Trigonal AgInCl4 from first principles

AgInCl4 was modelled from CuInI4 (R-3m; itself made from CdF2 by substitution) by replacing I by Cl, then replacing Cu by Ag.

Method
VASP relaxed the cell in PBE+D3(BJ), with PBE PAW potentials (Cl, Ag, In_d), a 520 eV cutoff, Gaussian smearing of 0.02 eV. A copy was also relaxed with the machine-learned potential PET-OMat-S+D3(BJ).

Computing times, on virtual CPUs of a shared server
Method | k-points | One run
PBE+D3(BJ) (VASP) | 6×6×6 | 3 min on 1 CPU
PET-OMat-S+D3(BJ) | n/a | under 1 s on 1 CPU
One run is the wall time to compute the 6-atom cell from scratch, at fixed geometry with those k-points, plus any analysis of its bands, orbitals and charges, which differs between methods.

A machine-learned potential finds that this structure, once disturbed, distorts and gains at least 128 meV per atom.

Structure
The crystal is trigonal (R-3m). Its primitive cell in JSON:
{"lattice_angstrom": [[-5.1056, 0.0, 0.0], [2.5528, -4.4216, 0.0], [2.5528, 1.4739, 6.2297]], "species": ["Ag", "In", "Cl", "Cl", "Cl", "Cl"], "fractional": [[0.0, 0.0, 0.0], [0.0, 0.5, 0.5], [0.748, 0.374, 0.122], [0.277, 0.1385, 0.4155], [0.723, 0.8615, 0.5845], [0.252, 0.626, 0.878]]}

In has 8 Cl at 2.36 to 2.99 Å; Ag has 8 Cl at 2.59 to 3.04 Å.

Properties
Band gap (eV): PBE+D3(BJ) gives 1.11
Formation energy (eV/atom): PBE+D3(BJ) gives −0.791, PET-OMat-S+D3(BJ) gives −0.951
Volume per atom (Å³): PBE+D3(BJ) gives 23.44, PET-OMat-S+D3(BJ) gives 23.51
Harmonic-mean electron mass (m_e): PBE+D3(BJ) gives 0.410

In PBE+D3(BJ) the gap is indirect; the valence edge is mainly Ag d and Cl p; the conduction edge is mainly In s and Cl p.

Stability
At 0 K, PET-OMat-S+D3(BJ) finds it unstable against strain.